Crystal record: Cu2MnHfF8 (I-4)

The starting structure is that of Li2CaHfF8 (I-4), with Ca replaced by Mn, and Li replaced by Cu.

VASP relaxed the atoms and the lattice in PBE+U, with PBE PAW potentials (F, Mn_pv, Cu, Hf_pv), a 520 eV cutoff, Gaussian smearing of 0.05 eV, U = 3.9 eV on Mn d and 6×6×6 k-points along the computed cell's own vectors. r2SCAN was run once at that geometry, with no U, from the same starting spins. The spins are collinear and spin–orbit coupling is left out, so no moment has an orbital part. An atom's moment is the part within a sphere round it, so the atoms' moments needn't add up to the cell's. In a test, such moments on V to Ni lay typically 0.2 to 0.4 μB from measured ordered moments. In a test, a search of spin orders like the one below ended with antiparallel spins for three in four known antiferromagnets, and with parallel ones for seven in eight ferromagnets.

Computing times, on virtual CPUs of a shared Intel Xeon server
Method | k-points | Work | Runs | Total CPU time
PBE+U (VASP) | 6×6×6 | 1 cell of 12 atoms, relaxed | 6 | 3.6 h
r2SCAN (VASP) | 6×6×6 | 1 cell of 12 atoms, fixed geometry | 1 | 68 min
A total includes any relaxation, mostly from another method's geometry, and further runs for band edges, spin states, other properties or references, whose cells and meshes can differ.

A machine-learned potential finds that the relaxed structure, once disturbed, distorts and gains about 16 meV per atom or more. The PBE+U formation energy is against the pure elements, each relaxed by the same method but with no U on Mn. It includes the fitted corrections of Wang et al. (2021) that the Materials Project uses: −0.462 eV for each F and −1.668 eV for each Mn. In a test on known compounds, such values lay typically 0.05 eV per atom from measured enthalpies, and over 0.18 in one case of ten. It doesn't show whether the crystal is stable against other compounds.

The crystal is tetragonal, I-4 (No. 82), with a = 5.429 Å, c = 10.165 Å. These and the sites are of the conventional cell, and the computed one has 12 atoms.

Element | Site | Position | Spin moment in PBE+U (μB) | Spin moment in r2SCAN (μB)
F | 8g | 0.3080, 0.3065, 0.1811 | 0.01 | 0.01
F | 8g | 0.6811, 0.1597, 0.0807 | 0.01 | 0.02
Mn | 2b | 0, 0, 1/2 | 4.70 | 4.65
Cu | 2c | 0, 1/2, 1/4 | 0.00 | 0.00
Cu | 2a | 0, 0, 0 | 0.00 | 0.01
Hf | 2d | 1/2, 0, 1/4 | 0.01 | 0.01

Property | Method and value
Net spin moment of the 12-atom cell | PBE+U gives 5.00 μB, r2SCAN gives 5.00 μB
Formation energy | PBE+U gives −2.809 eV/atom
Volume | PBE+U gives 12.49 Å³ per atom

In PBE+U the state given has parallel spins, and a gap at the computed k-points. Its spins started with sizes of 5 μB on Mn and 1 μB on Cu. The crystal was first relaxed from a start with parallel spins, and two other patterns of signs were then tried at that geometry. The first state is the one given. The nearest other had antiparallel spins that cancel, and lay within 1 meV per atom of Mn of it, above or below. So small a difference leaves the true order open. The relaxation kept the symmetry of the atoms and their starting spins. Any distortions of under 0.02 Å were then averaged out.